Relaxed structures from a DFT study of As on Zn's site in ZnO (P63mc)

They can include metastable forms and reference structures, such as a clean host or a free molecule. Learned potentials proposed many of the starting structures, and made any amorphous part.

A periodic cell (AsO36Zn35, charge +3), relaxed in r2SCAN:
72
Lattice="9.7064 0 0 4.8532 8.406 0 0 0 10.4233" pbc="T T T"
Zn 3.351 1.938 0.033
Zn 6.391 1.936 0.027
As 9.714 1.878 0.011
Zn 8.008 4.734 0.025
Zn 11.444 4.735 0.036
Zn 6.488 7.369 0.021
Zn 12.962 7.366 0.028
Zn 9.725 7.482 0.04
O 9.711 1.868 1.735
O 3.231 1.872 1.964
O 6.479 1.871 1.962
O 4.853 4.668 1.952
O 8.086 4.662 1.961
O 11.327 4.663 1.965
O 6.465 7.472 1.958
O 9.707 7.471 1.996
O 12.952 7.474 1.963
Zn 4.854 0.929 2.632
Zn 3.25 3.742 2.634
Zn 6.454 3.741 2.631
Zn 4.854 6.518 2.63
Zn 8.091 6.538 2.632
Zn 11.322 6.539 2.632
Zn 1.734 0.863 2.66
Zn 7.971 0.864 2.667
Zn 9.704 3.866 2.657
O 1.62 0.939 4.584
O 4.86 0.941 4.589
O 8.102 0.94 4.588
O 3.237 3.737 4.589
O 6.48 3.734 4.587
O 9.713 3.732 4.582
O 4.858 6.546 4.587
O 8.089 6.537 4.589
O 11.334 6.54 4.589
Zn 3.258 1.881 5.216
Zn 6.464 1.879 5.219
Zn 9.717 1.872 5.193
Zn 4.862 4.674 5.201
Zn 8.08 4.678 5.216
Zn 11.346 4.682 5.216
Zn 6.475 7.458 5.217
Zn 9.712 7.475 5.203
Zn 12.949 7.458 5.219
O 3.234 1.862 7.21
O 6.472 1.863 7.212
O 9.707 1.857 7.203
O 4.853 4.666 7.177
O 8.091 4.664 7.209
O 11.32 4.664 7.21
O 6.474 7.468 7.21
O 9.709 7.469 7.178
O 12.941 7.467 7.212
Zn 1.631 0.92 7.672
Zn 8.075 0.92 7.672
Zn 9.705 3.737 7.667
Zn 4.852 0.914 7.79
Zn 3.247 3.739 7.781
Zn 6.457 3.739 7.783
Zn 4.854 6.518 7.783
Zn 8.105 6.539 7.784
Zn 11.309 6.538 7.79
O 4.867 0.927 9.784
O 3.24 3.737 9.769
O 6.492 3.74 9.77
O 4.869 6.553 9.77
O 8.117 6.552 9.78
O 11.327 6.551 9.785
O 1.418 1.055 9.873
O 8.305 1.053 9.873
O 9.715 3.504 9.87
Zn 4.869 4.678 10.409

A periodic cell (AsO36Zn35, charge +1), relaxed in r2SCAN:
72
Lattice="9.7064 0 0 4.8532 8.406 0 0 0 10.4233" pbc="T T T"
As 9.625 1.792 -0.001
Zn 3.265 1.958 0.063
Zn 11.405 4.644 0.058
O 9.825 1.933 1.846
O 6.503 1.891 1.95
O 12.973 7.489 1.948
O 3.281 1.906 2.017
O 4.896 4.695 1.95
O 8.133 4.679 1.959
O 11.377 4.687 2.011
O 6.501 7.503 1.958
O 9.723 7.482 1.959
Zn 1.717 0.923 2.639
Zn 4.9 0.932 2.606
Zn 8.081 0.929 2.578
Zn 3.302 3.776 2.637
Zn 6.5 3.756 2.593
Zn 9.748 3.82 2.636
Zn 4.881 6.554 2.586
Zn 8.114 6.551 2.611
Zn 11.343 6.575 2.606
O 8.116 0.947 4.532
O 1.622 0.949 4.591
O 4.86 0.93 4.571
O 9.72 3.727 4.589
O 3.264 3.754 4.603
O 6.497 3.755 4.562
O 8.093 6.538 4.585
O 11.324 6.542 4.571
O 4.881 6.551 4.557
Zn 3.265 1.884 5.199
Zn 6.48 1.88 5.16
Zn 9.708 1.866 5.231
Zn 4.889 4.691 5.204
Zn 8.102 4.675 5.218
Zn 11.348 4.683 5.202
Zn 6.481 7.478 5.216
Zn 9.715 7.476 5.214
Zn 12.957 7.469 5.164
O 6.429 1.896 7.113
O 12.941 7.423 7.118
O 9.662 1.839 7.223
O 3.221 1.879 7.184
O 4.877 4.687 7.181
O 8.116 4.663 7.215
O 11.321 4.652 7.188
O 6.48 7.495 7.213
O 9.71 7.475 7.183
Zn 7.993 0.881 7.736
Zn 4.855 0.939 7.798
Zn 1.622 0.955 7.756
Zn 6.475 3.729 7.792
Zn 9.725 3.72 7.759
Zn 3.26 3.752 7.782
Zn 8.104 6.545 7.803
Zn 11.326 6.537 7.803
Zn 4.849 6.55 7.797
O 7.559 0.646 9.584
O 4.696 0.913 9.769
O 6.49 3.719 9.779
O 3.278 3.764 9.769
O 11.226 6.412 9.774
O 8.066 6.517 9.788
O 4.842 6.576 9.783
O 1.548 1.079 9.895
O 9.782 3.558 9.902
Zn 6.33 1.847 10.391
Zn 4.895 4.7 10.397
Zn 8.067 4.669 10.421
Zn 12.846 7.385 10.39
Zn 6.467 7.451 10.417
Zn 9.699 7.472 10.401

A periodic cell (AsO36Zn35, charge +2, atomic moments summing to 0.8 μB), relaxed in r2SCAN:
72
Lattice="9.7064 0 0 4.8532 8.406 0 0 0 10.4233" pbc="T T T"
Zn 3.316 1.913 0.02
Zn 6.41 1.907 0.016
Zn 8.037 4.716 0.018
Zn 11.405 4.714 0.021
Zn 6.488 7.401 0.017
Zn 12.948 7.396 0.016
Zn 9.718 7.477 0.025
O 9.717 1.869 1.819
O 3.234 1.87 1.968
O 6.479 1.869 1.966
O 4.857 4.669 1.96
O 8.092 4.663 1.968
O 11.328 4.662 1.969
O 6.471 7.473 1.967
O 9.709 7.47 1.988
O 12.95 7.472 1.966
Zn 1.692 0.889 2.642
Zn 4.855 0.929 2.622
Zn 8.018 0.889 2.639
Zn 3.25 3.74 2.624
Zn 6.461 3.738 2.623
Zn 9.708 3.817 2.645
Zn 4.855 6.524 2.623
Zn 8.092 6.537 2.626
Zn 11.323 6.537 2.623
O 1.62 0.941 4.582
O 4.861 0.94 4.584
O 8.104 0.941 4.578
O 3.244 3.74 4.586
O 6.483 3.736 4.585
O 9.715 3.733 4.585
O 4.861 6.545 4.585
O 8.093 6.538 4.589
O 11.334 6.54 4.586
Zn 3.256 1.881 5.21
Zn 6.471 1.876 5.211
Zn 9.716 1.872 5.207
Zn 4.866 4.676 5.207
Zn 8.088 4.676 5.217
Zn 11.346 4.68 5.212
Zn 6.478 7.466 5.215
Zn 9.716 7.477 5.205
Zn 12.95 7.466 5.212
O 3.234 1.867 7.198
O 6.47 1.867 7.198
O 9.704 1.863 7.207
O 4.856 4.67 7.183
O 8.093 4.665 7.204
O 11.324 4.665 7.2
O 6.473 7.473 7.203
O 9.708 7.47 7.18
O 12.942 7.469 7.199
Zn 1.631 0.927 7.725
Zn 8.07 0.922 7.724
Zn 9.708 3.744 7.726
Zn 4.851 0.921 7.794
Zn 3.247 3.739 7.794
Zn 6.462 3.737 7.797
Zn 4.853 6.527 7.797
Zn 8.099 6.54 7.794
Zn 11.315 6.538 7.795
O 4.858 0.925 9.781
O 1.517 1.007 9.844
O 8.186 0.988 9.832
O 9.721 3.61 9.843
O 3.243 3.738 9.779
O 6.489 3.736 9.781
O 8.107 6.546 9.783
O 11.322 6.543 9.784
O 4.865 6.551 9.781
As 9.704 1.864 10.417
Zn 4.869 4.677 10.414

A periodic cell (AsO36Zn35, charge +1), relaxed in r2SCAN:
72
Lattice="9.7064 0 0 4.8532 8.406 0 0 0 10.4233" pbc="T T T"
As 9.676 1.997 0.046
Zn 6.408 7.412 0.057
Zn 12.996 7.394 0.065
O 9.717 1.708 1.917
O 8.091 4.621 1.938
O 11.314 4.626 1.935
O 3.217 1.822 1.953
O 6.486 1.815 1.955
O 4.85 4.624 1.951
O 6.462 7.419 2.013
O 12.955 7.421 2.012
O 9.699 7.453 1.963
Zn 4.847 0.909 2.615
Zn 3.23 3.7 2.576
Zn 6.465 3.694 2.576
Zn 9.703 3.722 2.58
Zn 4.855 6.468 2.639
Zn 8.102 6.489 2.592
Zn 11.303 6.499 2.578
Zn 1.69 0.845 2.681
Zn 8.026 0.847 2.678
O 3.236 3.696 4.546
O 6.461 3.696 4.546
O 9.702 3.709 4.532
O 11.323 6.547 4.547
O 1.611 0.913 4.627
O 4.846 0.933 4.59
O 8.086 0.92 4.621
O 4.849 6.512 4.607
O 8.08 6.543 4.559
Zn 8.069 4.665 5.131
Zn 11.336 4.671 5.126
Zn 3.234 1.858 5.248
Zn 6.461 1.858 5.245
Zn 9.703 1.864 5.219
Zn 4.848 4.629 5.191
Zn 12.938 7.441 5.235
Zn 9.702 7.459 5.199
Zn 6.466 7.436 5.251
O 8.032 4.71 7.089
O 11.377 4.71 7.083
O 3.211 1.854 7.239
O 6.482 1.855 7.238
O 9.697 1.921 7.209
O 4.852 4.654 7.171
O 6.449 7.494 7.23
O 9.703 7.47 7.173
O 12.954 7.495 7.215
Zn 9.704 3.852 7.67
Zn 1.58 0.944 7.794
Zn 4.845 0.914 7.812
Zn 8.11 0.941 7.794
Zn 3.222 3.749 7.79
Zn 6.479 3.749 7.792
Zn 4.843 6.51 7.808
Zn 8.086 6.538 7.807
Zn 11.321 6.538 7.799
O 9.719 4.273 9.53
O 4.842 0.949 9.795
O 3.206 3.722 9.777
O 6.505 3.712 9.781
O 4.852 6.481 9.79
O 8.029 6.656 9.783
O 11.37 6.663 9.774
O 8.282 0.925 9.914
O 1.392 0.968 9.913
Zn 3.24 1.883 10.418
Zn 6.451 1.869 10.418
Zn 4.857 4.606 10.402
Zn 8.078 4.761 10.381
Zn 11.349 4.777 10.38
Zn 9.699 7.469 10.411

A periodic cell (AsO70Zn69, charge +3), relaxed in r2SCAN:
140
Lattice="9.7064 5.604 -5.2116 3.2355 11.208 5.2116 11.3242 -2.802 5.2116" pbc="T T T"
O 9.709 7.472 -3.513
O 8.11 4.68 -3.272
O 11.308 4.68 -3.265
Zn 6.472 3.722 -2.628
Zn 9.71 3.713 -2.595
Zn 7.979 6.473 -2.576
Zn 11.43 6.476 -2.57
O 6.48 3.74 -0.66
O 16.195 3.73 -0.66
O 8.108 6.548 -0.661
O 14.551 6.543 -0.65
O 11.314 6.555 -0.654
O 9.717 9.322 -0.656
O 11.327 12.131 -0.651
O 1.41 1.051 -0.58
O 12.939 3.75 -0.648
O 9.71 3.752 -0.636
O 12.947 9.342 -0.631
Zn 3.348 1.939 0.014
Zn 6.472 1.874 -0.024
Zn 9.694 1.884 -0.026
Zn 12.952 1.884 -0.038
Zn 4.886 4.688 -0.023
Zn 8.091 4.669 -0.001
Zn 11.328 4.677 0.001
Zn 14.554 4.676 -0.031
Zn 17.685 4.735 0.007
Zn 6.472 7.473 -0.002
Zn 9.71 7.474 0.018
Zn 12.95 7.484 0.015
Zn 16.149 7.494 -0.02
Zn 8.098 10.273 0.001
Zn 11.339 10.274 0.014
Zn 14.571 10.28 -0.005
Zn 12.948 13.039 -0.02
O 3.214 1.88 1.945
O 6.45 1.877 1.948
O 16.202 1.88 1.945
O 1.619 4.644 1.945
O 4.844 4.663 1.944
O 14.572 4.678 1.946
O 17.814 4.682 1.941
O 19.413 7.453 1.948
O 9.721 13.081 1.945
O 4.837 -0.924 1.962
O 9.699 1.872 1.981
O 12.955 1.876 1.972
O 8.087 4.674 1.962
O 11.329 4.682 1.966
O 6.473 7.467 1.961
O 9.707 7.472 1.975
O 12.942 7.473 1.979
O 16.184 7.468 1.955
O 8.102 10.27 1.965
O 11.326 10.272 1.978
O 14.557 10.272 1.976
O 17.794 10.264 1.954
O 12.943 13.083 1.955
O 16.168 13.081 1.954
Zn 11.329 0.958 2.424
Zn 4.857 0.935 2.594
Zn 8.059 0.951 2.562
Zn 14.591 0.95 2.553
Zn 3.255 3.746 2.627
Zn 6.468 3.745 2.586
Zn 16.167 3.741 2.585
Zn 9.708 3.759 2.575
Zn 12.952 3.764 2.568
Zn 4.861 6.529 2.585
Zn 8.089 6.538 2.598
Zn 11.327 6.547 2.608
Zn 14.56 6.544 2.593
Zn 17.777 6.55 2.617
Zn 21.029 6.657 2.639
Zn 6.493 9.328 2.573
Zn 9.717 9.336 2.609
Zn 12.942 9.339 2.61
Zn 16.175 9.339 2.589
Zn 19.401 9.353 2.594
Zn 8.119 12.135 2.567
Zn 11.332 12.138 2.593
Zn 14.559 12.139 2.59
Zn 17.78 12.134 2.577
Zn 16.183 14.928 2.594
O 8.089 0.935 4.546
O 14.563 0.935 4.537
O 3.238 9.338 4.544
O 8.068 12.139 4.549
O 9.915 -1.751 4.631
O 11.325 0.698 4.629
O 6.478 3.741 4.559
O 9.729 3.721 4.556
O 12.93 3.72 4.55
O 16.187 3.74 4.552
O 4.863 6.54 4.559
O 8.094 6.541 4.571
O 11.329 6.535 4.585
O 14.564 6.529 4.574
O 17.812 6.532 4.576
O 9.708 9.345 4.586
O 12.942 9.339 4.601
O 16.19 9.329 4.584
O 19.424 9.33 4.564
O 6.47 9.366 4.555
O 11.319 12.149 4.574
O 17.793 12.14 4.564
O 14.557 12.156 4.585
O 21.034 12.158 4.551
Zn 14.569 10.278 5.14
As 11.325 -0.93 5.186
Zn 9.596 1.929 5.226
Zn 13.061 1.93 5.226
Zn 8.09 4.678 5.188
Zn 11.329 4.678 5.202
Zn 14.568 4.667 5.188
Zn 6.48 7.468 5.188
Zn 9.707 7.472 5.201
Zn 12.948 7.461 5.191
Zn 16.186 7.452 5.184
Zn 4.852 10.147 5.223
Zn 8.099 10.273 5.202
Zn 11.32 10.284 5.193
Zn 17.815 10.274 5.174
Zn 21.036 10.264 5.18
Zn 22.65 12.945 5.217
Zn 19.403 13.069 5.181
O 11.325 4.649 7.174
O 14.558 4.646 7.16
O 9.697 7.467 7.179
O 12.943 7.461 7.198
O 16.178 7.464 7.191
O 11.318 10.279 7.2
O 14.567 10.278 7.182
O 17.808 10.279 7.183
Zn 12.931 9.331 7.634
Zn 16.201 9.331 7.638
Zn 12.945 3.738 7.805
Zn 11.303 6.518 7.78
Zn 14.56 6.502 7.772
Zn 9.68 9.331 7.781

A periodic cell (AsO70Zn69, charge +1), relaxed in r2SCAN:
140
Lattice="9.7064 5.604 -5.2116 3.2355 11.208 5.2116 11.3242 -2.802 5.2116" pbc="T T T"
O 9.821 7.534 -3.371
O 8.108 4.675 -3.258
O 11.318 4.691 -3.239
Zn 6.478 3.733 -2.623
Zn 9.711 3.732 -2.593
Zn 8.061 6.521 -2.631
Zn 11.42 6.518 -2.568
O 18.891 3.437 -0.843
O 8.112 6.551 -0.676
O 6.486 3.743 -0.644
O 9.695 3.728 -0.62
O 12.887 3.727 -0.622
O 16.024 3.721 -0.64
O 11.33 6.547 -0.623
O 14.556 6.548 -0.619
O 9.718 9.339 -0.624
O 12.963 9.352 -0.602
O 11.334 12.134 -0.62
O 1.56 1.091 -0.515
Zn 3.329 1.934 0.046
Zn 6.484 1.877 -0.007
Zn 9.7 1.865 0.02
Zn 12.941 1.869 0.014
Zn 17.663 4.638 -0.03
Zn 4.89 4.69 -0.005
Zn 8.092 4.683 -0.004
Zn 11.296 4.674 0.017
Zn 14.479 4.686 0.016
Zn 6.483 7.466 -0.004
Zn 9.714 7.476 0.009
Zn 12.955 7.488 0.019
Zn 16.178 7.477 0.001
Zn 8.078 10.245 0.015
Zn 11.345 10.277 0.018
Zn 14.585 10.289 0.029
Zn 12.947 13.078 0
O 4.827 -0.926 1.973
O 9.716 1.849 2.017
O 3.27 1.893 2.001
O 6.476 1.883 1.97
O 12.937 1.858 2.01
O 16.191 1.874 1.958
O 1.654 4.686 2.001
O 4.871 4.681 1.97
O 8.096 4.675 1.971
O 11.316 4.665 1.987
O 14.551 4.672 1.992
O 17.808 4.681 1.954
O 6.481 7.473 1.971
O 9.702 7.469 1.973
O 12.942 7.471 1.99
O 16.187 7.479 1.98
O 19.426 7.451 1.972
O 8.081 10.268 1.986
O 11.324 10.275 1.99
O 14.569 10.28 2.004
O 17.796 10.265 1.986
O 9.705 13.066 1.991
O 12.954 13.082 1.979
O 16.173 13.078 1.984
Zn 4.887 0.927 2.618
Zn 8.072 0.913 2.592
Zn 11.332 0.911 2.565
Zn 14.585 0.947 2.594
Zn 6.48 3.744 2.607
Zn 9.698 3.731 2.609
Zn 12.937 3.741 2.61
Zn 16.178 3.74 2.589
Zn 3.274 3.759 2.644
Zn 4.864 6.543 2.606
Zn 8.089 6.536 2.618
Zn 11.322 6.537 2.603
Zn 14.571 6.543 2.603
Zn 17.791 6.54 2.619
Zn 21.059 6.626 2.642
Zn 6.465 9.333 2.608
Zn 9.706 9.336 2.602
Zn 12.947 9.342 2.61
Zn 16.183 9.341 2.636
Zn 19.408 9.335 2.616
Zn 8.092 12.134 2.609
Zn 11.336 12.148 2.603
Zn 14.564 12.147 2.636
Zn 17.79 12.136 2.617
Zn 16.176 14.937 2.616
O 8.084 0.91 4.577
O 14.593 0.955 4.574
O 6.478 3.737 4.584
O 9.714 3.69 4.589
O 12.943 3.732 4.588
O 16.19 3.743 4.568
O 4.857 6.543 4.583
O 8.076 6.526 4.591
O 11.298 6.516 4.572
O 14.571 6.533 4.577
O 17.783 6.529 4.592
O 9.675 9.325 4.571
O 12.928 9.332 4.587
O 16.165 9.336 4.618
O 19.379 9.295 4.589
O 3.216 9.352 4.577
O 6.44 9.365 4.588
O 20.943 12.015 4.572
O 8.09 12.143 4.588
O 14.552 12.133 4.619
O 17.768 12.125 4.595
O 11.328 12.153 4.577
O 11.429 0.788 4.699
As 11.246 -0.992 5.2
Zn 9.664 1.849 5.222
Zn 8.097 4.657 5.221
Zn 11.316 4.662 5.214
Zn 14.574 4.675 5.204
Zn 12.928 7.443 5.164
Zn 6.467 7.479 5.218
Zn 9.696 7.465 5.215
Zn 16.171 7.467 5.231
Zn 4.823 10.245 5.223
Zn 21.005 10.194 5.228
Zn 8.08 10.27 5.214
Zn 11.292 10.276 5.163
Zn 14.539 10.261 5.225
Zn 17.796 10.27 5.225
Zn 22.556 12.981 5.181
Zn 19.409 13.072 5.176
Zn 13.04 1.913 5.258
O 12.925 7.405 7.123
O 11.257 10.293 7.122
O 11.317 4.642 7.186
O 14.574 4.668 7.182
O 9.694 7.464 7.19
O 16.168 7.488 7.228
O 14.508 10.243 7.234
O 17.786 10.274 7.22
Zn 12.837 9.28 7.734
Zn 12.953 3.767 7.83
Zn 11.31 6.522 7.817
Zn 14.535 6.535 7.804
Zn 9.687 9.333 7.816
Zn 16.165 9.355 7.776

A periodic cell (AsO70Zn69, charge +2, atomic moments summing to 0.8 μB), relaxed in r2SCAN:
140
Lattice="9.7064 5.604 -5.2116 3.2355 11.208 5.2116 11.3242 -2.802 5.2116" pbc="T T T"
O 9.712 7.472 -3.413
O 8.103 4.675 -3.26
O 11.315 4.677 -3.256
Zn 6.472 3.726 -2.619
Zn 9.71 3.718 -2.597
Zn 8.014 6.491 -2.58
Zn 11.398 6.494 -2.576
O 1.516 1.003 -0.593
O 6.477 3.739 -0.649
O 9.709 3.746 -0.631
O 12.936 3.741 -0.638
O 16.18 3.731 -0.649
O 8.101 6.544 -0.648
O 11.317 6.55 -0.643
O 14.554 6.54 -0.643
O 9.714 9.327 -0.643
O 12.946 9.34 -0.626
O 11.326 12.133 -0.644
Zn 3.322 1.916 0.017
Zn 6.477 1.873 -0.017
Zn 9.7 1.879 -0.013
Zn 12.948 1.877 -0.012
Zn 4.876 4.682 -0.013
Zn 8.09 4.668 0.002
Zn 11.327 4.674 0.005
Zn 14.55 4.675 -0.018
Zn 17.712 4.71 0.001
Zn 6.471 7.472 0.001
Zn 9.708 7.472 0.02
Zn 12.949 7.48 0.013
Zn 16.16 7.482 -0.014
Zn 8.095 10.272 0.005
Zn 11.337 10.274 0.013
Zn 14.569 10.277 -0.002
Zn 12.945 13.053 -0.014
O 4.839 -0.93 1.967
O 3.224 1.876 1.963
O 6.458 1.873 1.958
O 9.704 1.867 1.983
O 12.95 1.871 1.983
O 16.194 1.876 1.956
O 1.621 4.653 1.963
O 4.848 4.666 1.957
O 8.086 4.672 1.968
O 11.326 4.676 1.974
O 14.566 4.674 1.96
O 17.809 4.677 1.954
O 6.471 7.468 1.968
O 9.704 7.47 1.981
O 12.941 7.472 1.981
O 16.182 7.469 1.964
O 19.416 7.457 1.956
O 8.095 10.271 1.973
O 11.324 10.273 1.98
O 14.558 10.272 1.98
O 17.791 10.265 1.965
O 9.714 13.078 1.958
O 12.943 13.079 1.964
O 16.169 13.076 1.965
Zn 11.328 0.951 2.493
Zn 4.858 0.93 2.598
Zn 8.068 0.943 2.574
Zn 14.583 0.946 2.579
Zn 3.253 3.743 2.625
Zn 6.469 3.74 2.591
Zn 9.705 3.749 2.585
Zn 16.171 3.739 2.593
Zn 12.948 3.753 2.587
Zn 4.857 6.532 2.591
Zn 8.084 6.535 2.604
Zn 11.325 6.543 2.609
Zn 14.561 6.541 2.598
Zn 17.782 6.547 2.615
Zn 21.031 6.622 2.637
Zn 6.482 9.331 2.584
Zn 9.713 9.337 2.609
Zn 12.942 9.339 2.61
Zn 16.174 9.338 2.603
Zn 19.401 9.346 2.6
Zn 8.107 12.137 2.585
Zn 11.329 12.139 2.598
Zn 14.558 12.137 2.604
Zn 17.782 12.133 2.592
Zn 16.18 14.928 2.601
O 9.791 -1.824 4.604
O 11.337 0.814 4.617
O 8.091 0.933 4.558
O 14.565 0.935 4.56
O 6.474 3.736 4.567
O 9.716 3.729 4.565
O 12.936 3.729 4.567
O 16.184 3.737 4.564
O 4.856 6.537 4.567
O 8.088 6.537 4.577
O 11.325 6.536 4.586
O 14.564 6.534 4.578
O 17.805 6.533 4.581
O 3.236 9.339 4.557
O 9.706 9.341 4.586
O 12.942 9.339 4.597
O 16.184 9.334 4.592
O 19.417 9.33 4.573
O 6.47 9.351 4.564
O 8.08 12.139 4.566
O 11.324 12.147 4.577
O 14.558 12.148 4.593
O 17.789 12.137 4.576
O 21.027 12.143 4.561
As 11.316 -0.939 5.182
Zn 9.635 1.915 5.215
Zn 13.028 1.918 5.228
Zn 8.084 4.674 5.199
Zn 11.323 4.676 5.205
Zn 14.568 4.672 5.195
Zn 6.473 7.465 5.199
Zn 9.703 7.47 5.204
Zn 12.946 7.464 5.196
Zn 16.184 7.46 5.198
Zn 4.857 10.185 5.215
Zn 8.094 10.269 5.204
Zn 11.321 10.281 5.197
Zn 14.564 10.275 5.177
Zn 17.808 10.273 5.198
Zn 21.034 10.259 5.192
Zn 22.641 12.98 5.211
Zn 19.403 13.069 5.19
O 11.321 4.653 7.179
O 14.558 4.655 7.17
O 9.697 7.466 7.183
O 12.938 7.462 7.192
O 16.175 7.47 7.194
O 11.315 10.276 7.193
O 14.557 10.274 7.196
O 17.801 10.278 7.194
Zn 12.922 9.327 7.699
Zn 16.193 9.335 7.704
Zn 12.943 3.739 7.809
Zn 11.306 6.521 7.79
Zn 14.557 6.514 7.785
Zn 9.686 9.331 7.792

A periodic cell (AsO70Zn69, charge +1), relaxed in r2SCAN:
140
Lattice="9.7064 5.604 -5.2116 3.2355 11.208 5.2116 11.3242 -2.802 5.2116" pbc="T T T"
O 9.709 7.339 -3.344
O 8.085 4.634 -3.216
O 11.327 4.641 -3.221
Zn 6.458 3.705 -2.586
Zn 9.709 3.707 -2.59
Zn 8.025 6.47 -2.566
Zn 11.385 6.472 -2.557
O 9.706 9.312 -0.662
O 6.467 3.73 -0.616
O 16.222 3.737 -0.626
O 9.711 3.765 -0.63
O 12.963 3.769 -0.635
O 8.099 6.54 -0.623
O 11.331 6.545 -0.616
O 14.578 6.545 -0.622
O 12.945 9.327 -0.634
O 11.318 12.111 -0.642
O 1.436 0.942 -0.525
Zn 12.961 1.891 -0.054
Zn 3.247 1.913 0.017
Zn 6.453 1.861 0.008
Zn 9.683 1.888 -0.048
Zn 4.856 4.681 -0.002
Zn 8.085 4.664 0.019
Zn 11.337 4.668 0.02
Zn 14.587 4.678 0.007
Zn 17.779 4.708 0.017
Zn 6.48 7.476 0.016
Zn 9.714 7.464 0.026
Zn 12.963 7.472 0.023
Zn 16.195 7.482 0.011
Zn 11.329 10.245 -0.005
Zn 8.104 10.268 0.007
Zn 14.557 10.25 0.022
Zn 12.935 13.019 0.007
O 9.652 1.917 1.909
O 13 1.915 1.906
O 4.861 -0.932 1.981
O 3.219 1.854 1.973
O 6.457 1.869 1.98
O 16.196 1.871 1.983
O 1.614 4.64 1.951
O 4.846 4.662 1.974
O 8.073 4.687 1.983
O 11.325 4.678 1.985
O 14.581 4.689 1.976
O 17.816 4.67 1.977
O 19.421 7.449 1.956
O 6.46 7.478 1.988
O 9.706 7.474 1.991
O 12.949 7.474 1.994
O 16.194 7.477 1.989
O 8.09 10.27 1.981
O 11.324 10.26 1.969
O 14.556 10.258 2
O 17.791 10.267 1.994
O 9.701 13.063 1.965
O 12.939 13.058 1.982
O 16.181 13.067 1.989
Zn 11.326 1.056 2.491
Zn 4.857 0.932 2.617
Zn 8.093 0.961 2.596
Zn 14.559 0.96 2.598
Zn 3.238 3.731 2.605
Zn 6.468 3.738 2.609
Zn 16.174 3.739 2.609
Zn 9.7 3.753 2.62
Zn 12.952 3.754 2.613
Zn 4.86 6.519 2.625
Zn 8.082 6.545 2.616
Zn 11.329 6.54 2.617
Zn 14.572 6.548 2.62
Zn 17.802 6.544 2.626
Zn 21.03 6.553 2.598
Zn 6.471 9.339 2.608
Zn 9.71 9.34 2.617
Zn 12.934 9.336 2.633
Zn 16.18 9.339 2.635
Zn 19.411 9.328 2.597
Zn 8.093 12.136 2.606
Zn 11.317 12.125 2.598
Zn 14.563 12.126 2.607
Zn 17.808 12.131 2.606
Zn 16.199 14.928 2.611
O 11.332 1.503 4.348
O 8.117 0.942 4.582
O 14.544 0.947 4.581
O 6.465 3.736 4.586
O 16.199 3.743 4.583
O 9.652 3.864 4.586
O 13.005 3.869 4.581
O 4.86 6.518 4.602
O 17.802 6.543 4.6
O 8.069 6.587 4.589
O 11.33 6.57 4.596
O 14.586 6.591 4.6
O 3.232 9.291 4.589
O 19.41 9.328 4.581
O 6.454 9.365 4.588
O 9.704 9.36 4.595
O 12.945 9.361 4.616
O 16.185 9.365 4.618
O 8.042 12.149 4.586
O 11.297 12.14 4.573
O 17.82 12.145 4.581
O 21.037 12.131 4.573
O 14.558 12.162 4.586
O 9.865 -1.897 4.689
As 11.302 -0.855 5.223
Zn 9.688 1.985 5.184
Zn 12.972 1.989 5.18
Zn 8.039 4.729 5.227
Zn 11.326 4.682 5.194
Zn 14.617 4.73 5.229
Zn 6.453 7.491 5.223
Zn 9.704 7.481 5.208
Zn 12.948 7.481 5.218
Zn 16.201 7.497 5.233
Zn 8.084 10.278 5.215
Zn 11.319 10.284 5.23
Zn 14.564 10.3 5.22
Zn 17.814 10.288 5.226
Zn 21.034 10.251 5.196
Zn 19.428 13.075 5.22
Zn 4.825 10.189 5.25
Zn 22.653 12.959 5.255
O 11.326 4.655 7.186
O 14.572 4.66 7.207
O 9.711 7.472 7.189
O 12.951 7.483 7.219
O 16.171 7.495 7.229
O 11.34 10.279 7.228
O 14.555 10.332 7.225
O 17.787 10.28 7.224
Zn 12.944 3.72 7.799
Zn 11.321 6.523 7.798
Zn 14.561 6.52 7.822
Zn 9.709 9.334 7.812
Zn 12.956 9.347 7.781
Zn 16.162 9.364 7.772

A periodic cell (AsO36Zn35, charge +1), relaxed in r2SCAN:
72
Lattice="9.7064 0 0 4.8532 8.406 0 0 0 10.4233" pbc="T T T"
Zn 4.86 4.674 0.035
As 9.704 1.867 0.072
Zn 9.708 7.473 0.053
O 3.223 1.857 1.942
O 6.496 1.853 1.942
O 8.118 4.656 1.944
O 11.31 4.662 1.94
O 6.481 7.492 1.945
O 12.942 7.496 1.942
O 4.86 4.672 2
O 9.71 7.472 2.007
Zn 4.857 0.948 2.612
Zn 3.227 3.73 2.608
Zn 6.492 3.725 2.61
Zn 8.086 6.526 2.614
Zn 11.338 6.53 2.613
Zn 4.856 6.559 2.609
Zn 1.691 0.895 2.73
Zn 8.044 0.904 2.72
Zn 9.717 3.788 2.715
O 9.724 1.859 2.784
O 4.859 0.946 4.575
O 3.245 3.742 4.577
O 6.479 3.739 4.578
O 4.86 6.542 4.578
O 8.092 6.538 4.577
O 11.337 6.539 4.576
O 1.731 0.879 4.711
O 7.995 0.882 4.704
O 9.716 3.857 4.698
Zn 9.718 1.873 4.952
Zn 3.283 1.896 5.249
Zn 6.44 1.893 5.247
Zn 4.864 4.676 5.195
Zn 8.063 4.696 5.246
Zn 11.369 4.698 5.246
Zn 6.481 7.432 5.246
Zn 12.949 7.434 5.246
Zn 9.713 7.478 5.182
O 9.705 1.864 7.013
O 3.255 1.88 7.237
O 6.447 1.877 7.235
O 4.857 4.669 7.179
O 8.071 4.675 7.234
O 11.349 4.683 7.235
O 6.477 7.445 7.234
O 12.948 7.444 7.233
O 9.708 7.47 7.173
Zn 1.59 0.945 7.6
Zn 8.111 0.945 7.598
Zn 9.714 3.702 7.599
Zn 4.851 0.908 7.82
Zn 3.256 3.746 7.824
Zn 6.455 3.741 7.826
Zn 4.861 6.516 7.827
Zn 8.111 6.541 7.819
Zn 11.309 6.552 7.818
O 1.441 1.04 9.686
O 8.261 1.036 9.679
O 9.711 3.529 9.68
O 4.855 0.922 9.806
O 3.239 3.738 9.807
O 6.479 3.736 9.808
O 4.858 6.544 9.809
O 8.101 6.544 9.807
O 11.316 6.547 9.805
Zn 3.256 1.883 10.41
Zn 6.458 1.879 10.41
Zn 8.078 4.68 10.413
Zn 11.349 4.683 10.409
Zn 6.474 7.459 10.414
Zn 12.946 7.458 10.41
